Ga3TiSn2N2 (P3m1)

Ga3TiSn2N2 was built from Sc3TiSn2N2 (P3m1) by replacing Sc by Ga.

Method
Our DFT code relaxed the cell in r2SCAN, with our DFT code's soft PAW datasets, plane waves to 500 eV, Gaussian smearing of 0.1 eV. That geometry also served for RPA@r2SCAN (VASP). A copy was also relaxed with the hybrid HSE06 (our DFT code) and PBEsol (our DFT code).

Computing times, on virtual CPUs of a shared AMD EPYC server
Method | k-points | One run
r2SCAN (our DFT code) | 14×14×3 | 1.7 min on 1 CPU
PBEsol (our DFT code) | 14×14×3 | 55 s on 1 CPU
r2SCAN+SOC (our DFT code) | 14×14×3 | 2.3 min on 2 CPUs
HSE06 (our DFT code) | 11×11×3 | 1.8 min on 8 CPUs
RPA@r2SCAN (VASP) | n/a | not given
One run is the wall time to compute the 8-atom cell from scratch, at fixed geometry with those k-points, plus any analysis of its bands, orbitals and charges, which differs between methods. The RPA's time for a cell covers about twenty starts of its program, on the primitive cell and several k-meshes, which count as one run.

An atom moved by 1.1 Å as the cell relaxed, so its bonds may not be those that it was built with. The cell's proportions changed by 27% as it relaxed. The RPA's numerical error is about 5 meV per atom in a crystal with a clear gap and 15 in one without, or at times three times that, so it doesn't resolve smaller differences. HSE06 tends to make a metal's bands too wide and its moments too large, so a GGA is often nearer to measurement. The density of states is a broadened average over interpolated bands, and can be 20% or more from the value at the Fermi level itself.

Structure
Trigonal, P3m1 (No. 156), with a = 3.172 Å, c = 18.686 Å
N 1c (2/3, 1/3, 0.4900), 1c (2/3, 1/3, 0.8682)
Ga 1a (0, 0, 0.0300), 1a (0, 0, 0.3058), 1b (1/3, 2/3, 0.4927)
Ti 1b (1/3, 2/3, 0.8396)
Sn 1a (0, 0, 0.6975), 1b (1/3, 2/3, 0.1689)

Stability
At 0 K, r2SCAN finds a vibration that is very soft or unstable.

Properties
Property | r2SCAN | HSE06 | PBEsol | RPA@r2SCAN
Formation energy (eV/atom) | −0.187 | −0.180 | −0.223 | −0.132
Volume per atom (Å³) | 20.35 | 20.82 | 19.18 | n/a
Density of states at E_F (states/eV per atom) | 0.35 | 0.31 | 0.34 | n/a
Highest phonon at Γ (cm⁻¹) | n/a | n/a | 749 | n/a

It has no band gap in r2SCAN. It has none in HSE06 either. Local-orbital PBEsol in the program CP2K has no result, as it failed a test of convergence.